Relaxed structures: Ag6PAs

In Ag6PAs, every Ag atom was replaced by Li or Hg. Each began in the structure of Ag6PAs, and the atoms and the lattice relaxed within its symmetry.

Li6PAs (P-6m2), relaxed in PBE (VASP):
{"group": "P-6m2", "cell": {"a": 4.296, "c": 7.67}, "sites": [["As", "1d", "1/3", "2/3", 0.5], ["Li", "1e", "2/3", "1/3", 0], ["Li", "1f", "2/3", "1/3", 0.5], ["Li", "2g", 0, 0, 0.3305], ["Li", "2h", "1/3", "2/3", 0.1623], ["P", "1a", 0, 0, 0]]}

Hg6PAs (P-6m2), unstable to distortion according to a learned potential, relaxed in PBE (VASP):
{"group": "P-6m2", "cell": {"a": 4.843, "c": 9.956}, "sites": [["As", "1d", "1/3", "2/3", 0.5], ["Hg", "1e", "2/3", "1/3", 0], ["Hg", "1f", "2/3", "1/3", 0.5], ["Hg", "2g", 0, 0, 0.3114], ["Hg", "2h", "1/3", "2/3", 0.1787], ["P", "1a", 0, 0, 0]]}

Hg6PAs (P-6m2), held on the lattice of Ag6PAs, relaxed in PBE (VASP):
{"group": "P-6m2", "cell": {"a": 4.601, "c": 8.182}, "sites": [["As", "1d", "1/3", "2/3", 0.5], ["Hg", "1e", "2/3", "1/3", 0], ["Hg", "1f", "2/3", "1/3", 0.5], ["Hg", "2g", 0, 0, 0.3192], ["Hg", "2h", "1/3", "2/3", 0.1742], ["P", "1a", 0, 0, 0]]}
